Pb4ZnSe2Te3 (I4mm)

Pb4ZnSe2Te3 was built from Pb4SnSe2Te3 (I4mm; itself made from PbTe by substitution) by replacing Sn by Zn.

The DFT code relaxed the cell in HSE06, with the DFT code's soft PAW datasets, plane waves to 420 eV, Gaussian smearing of 0.02 eV. That geometry also served for the hybrid LC-ωPBE+SOC. A copy was also relaxed with r2SCAN and the machine-learned potential PET-OMat-S.

Computing times, on virtual CPUs of a shared AMD EPYC server
Method | k-points | One run
HSE06 | 6×6×6 | 2.7 min on 12 CPUs
r2SCAN | 6×6×6 | 1.8 min on 1 CPU
r2SCAN+rVV10 | 6×6×6 | 52 s on 2 CPUs
LC-ωPBE+SOC | 3×3×3 | 15 min on 6 CPUs
PET-OMat-S | n/a | under 1 s on 1 CPU
One run is the wall time to compute the 10-atom cell from scratch, at fixed geometry with those k-points, plus any analysis of its bands, orbitals and charges, which differs between methods.

A machine-learned potential finds that this structure, once disturbed, distorts and gains at least 38 meV per atom. LC-ωPBE is a long-range-corrected hybrid that was made for molecules, and leaves out a solid's screening. LC-ωPBE typically makes a semiconductor's gap 4.5 eV too wide.

The crystal is tetragonal, I4mm (No. 107), with a = 4.454 Å, c = 31.156 Å. Its sites are Se 2a (0, 0, 0.4025), 2a (0, 0, 0.6139); Zn 2a (0, 0, 0.6949); Te 2a (0, 0, 0.9988), 2a (0, 0, 0.7879), 2a (0, 0, 0.2022); Pb 2a (0, 0, 0.8974), 2a (0, 0, 0.2997), 2a (0, 0, 0.1063), 2a (0, 0, 0.4965). Zn has 1 Se at 2.52 and 5 Te at 2.90 to 3.16 Å.

Property | Method and value
Band gap (eV) | HSE06 gives 0.48, r2SCAN gives 0.27, LC-ωPBE+SOC gives 2.92
Formation energy (eV/atom) | HSE06 gives −0.433, r2SCAN gives −0.464, PET-OMat-S gives −0.378
Volume per atom (Å³) | HSE06 gives 30.90, r2SCAN gives 30.97, PET-OMat-S gives 31.60
Highest TO phonon at Γ (cm⁻¹) | PET-OMat-S gives 159

In HSE06 the gap is indirect. The tight-binding model GFN1-xTB disagrees on the volume per atom, giving 27.96 Å³.

At 0 K, PBEsol in a DFT program finds it unstable, with imaginary vibration at the zone centre (down to 93i cm⁻¹).